Relaxed structures: Ti2TaNbN4

Biaxial strain was applied to Ti2TaNbN4 in the (0001) plane. Positive strain is tensile. The atoms and the rest of the lattice relaxed, so that the only stress is the imposed one.

Ti2TaNbN4 (R3m), unstable to distortion according to a learned potential, relaxed in PBEsol (VASP):
{"group": "R3m", "cell": {"a": 3.023, "c": 30.078}, "sites": [["N", "3a", 0, 0, 0.25], ["N", "3a", 0, 0, 0.5043], ["N", "3a", 0, 0, 0.7489], ["N", "3a", 0, 0, 0.9965], ["Nb", "3a", 0, 0, 0.1278], ["Ta", "3a", 0, 0, 0.3724], ["Ti", "3a", 0, 0, 0.6239], ["Ti", "3a", 0, 0, 0.8762]]}

Ti2TaNbN4 (R3m), -1.6% biaxial strain in the (0001) plane, relaxed in r2SCAN (VASP):
{"group": "R3m", "cell": {"a": 2.994, "c": 30.857}, "sites": [["N", "3a", 0, 0, 0.004], ["N", "3a", 0, 0, 0.2515], ["N", "3a", 0, 0, 0.4949], ["N", "3a", 0, 0, 0.7499], ["Nb", "3a", 0, 0, 0.8721], ["Ta", "3a", 0, 0, 0.6279], ["Ti", "3a", 0, 0, 0.1234], ["Ti", "3a", 0, 0, 0.3763]]}

Ti2TaNbN4 (R3m), -1.6% biaxial strain in the (0001) plane, relaxed in PBEsol (VASP):
{"group": "R3m", "cell": {"a": 2.975, "c": 30.581}, "sites": [["N", "3a", 0, 0, 0.004], ["N", "3a", 0, 0, 0.251], ["N", "3a", 0, 0, 0.4953], ["N", "3a", 0, 0, 0.75], ["Nb", "3a", 0, 0, 0.8721], ["Ta", "3a", 0, 0, 0.6277], ["Ti", "3a", 0, 0, 0.1234], ["Ti", "3a", 0, 0, 0.3766]]}

Ti2TaNbN4 (R3m), -0.8% biaxial strain in the (0001) plane, relaxed in r2SCAN (VASP):
{"group": "R3m", "cell": {"a": 3.018, "c": 30.601}, "sites": [["N", "3a", 0, 0, 0.2501], ["N", "3a", 0, 0, 0.5049], ["N", "3a", 0, 0, 0.7484], ["N", "3a", 0, 0, 0.9963], ["Nb", "3a", 0, 0, 0.1279], ["Ta", "3a", 0, 0, 0.3721], ["Ti", "3a", 0, 0, 0.624], ["Ti", "3a", 0, 0, 0.8763]]}

Ti2TaNbN4 (R3m), -0.8% biaxial strain in the (0001) plane, relaxed in PBEsol (VASP):
{"group": "R3m", "cell": {"a": 2.999, "c": 30.328}, "sites": [["N", "3a", 0, 0, 0.0037], ["N", "3a", 0, 0, 0.251], ["N", "3a", 0, 0, 0.4955], ["N", "3a", 0, 0, 0.75], ["Nb", "3a", 0, 0, 0.8722], ["Ta", "3a", 0, 0, 0.6277], ["Ti", "3a", 0, 0, 0.1236], ["Ti", "3a", 0, 0, 0.3763]]}

Ti2TaNbN4 (R3m), +0.8% biaxial strain in the (0001) plane, relaxed in r2SCAN (VASP):
{"group": "R3m", "cell": {"a": 3.067, "c": 30.102}, "sites": [["N", "3a", 0, 0, 0.0031], ["N", "3a", 0, 0, 0.2518], ["N", "3a", 0, 0, 0.4955], ["N", "3a", 0, 0, 0.7499], ["Nb", "3a", 0, 0, 0.872], ["Ta", "3a", 0, 0, 0.6279], ["Ti", "3a", 0, 0, 0.1243], ["Ti", "3a", 0, 0, 0.3755]]}

Ti2TaNbN4 (R3m), +0.8% biaxial strain in the (0001) plane, relaxed in PBEsol (VASP):
{"group": "R3m", "cell": {"a": 3.048, "c": 29.831}, "sites": [["N", "3a", 0, 0, 0.25], ["N", "3a", 0, 0, 0.5041], ["N", "3a", 0, 0, 0.7488], ["N", "3a", 0, 0, 0.9968], ["Nb", "3a", 0, 0, 0.1277], ["Ta", "3a", 0, 0, 0.3725], ["Ti", "3a", 0, 0, 0.6241], ["Ti", "3a", 0, 0, 0.876]]}

Ti2TaNbN4 (R3m), +1.6% biaxial strain in the (0001) plane, relaxed in r2SCAN (VASP):
{"group": "R3m", "cell": {"a": 3.091, "c": 29.863}, "sites": [["N", "3a", 0, 0, 0.2501], ["N", "3a", 0, 0, 0.5043], ["N", "3a", 0, 0, 0.7481], ["N", "3a", 0, 0, 0.9972], ["Nb", "3a", 0, 0, 0.128], ["Ta", "3a", 0, 0, 0.3722], ["Ti", "3a", 0, 0, 0.6247], ["Ti", "3a", 0, 0, 0.8754]]}

Ti2TaNbN4 (R3m), +1.6% biaxial strain in the (0001) plane, relaxed in PBEsol (VASP):
{"group": "R3m", "cell": {"a": 3.072, "c": 29.59}, "sites": [["N", "3a", 0, 0, 0.0029], ["N", "3a", 0, 0, 0.2513], ["N", "3a", 0, 0, 0.4961], ["N", "3a", 0, 0, 0.75], ["Nb", "3a", 0, 0, 0.8724], ["Ta", "3a", 0, 0, 0.6274], ["Ti", "3a", 0, 0, 0.1242], ["Ti", "3a", 0, 0, 0.3758]]}

Ti2TaNbN4 (R3m), +1.6% biaxial strain in the (0001) plane, other dimensions held, relaxed in r2SCAN (VASP):
{"group": "R3m", "cell": {"a": 3.091, "c": 30.35}, "sites": [["N", "3a", 0, 0, 0.2501], ["N", "3a", 0, 0, 0.5044], ["N", "3a", 0, 0, 0.748], ["N", "3a", 0, 0, 0.9971], ["Nb", "3a", 0, 0, 0.128], ["Ta", "3a", 0, 0, 0.3721], ["Ti", "3a", 0, 0, 0.6247], ["Ti", "3a", 0, 0, 0.8756]]}

Ti2TaNbN4 (R3m), +1.6% biaxial strain in the (0001) plane, other dimensions held, relaxed in PBEsol (VASP):
{"group": "R3m", "cell": {"a": 3.072, "c": 30.079}, "sites": [["N", "3a", 0, 0, 0.0029], ["N", "3a", 0, 0, 0.2514], ["N", "3a", 0, 0, 0.4961], ["N", "3a", 0, 0, 0.7499], ["Nb", "3a", 0, 0, 0.8723], ["Ta", "3a", 0, 0, 0.6275], ["Ti", "3a", 0, 0, 0.1241], ["Ti", "3a", 0, 0, 0.3758]]}
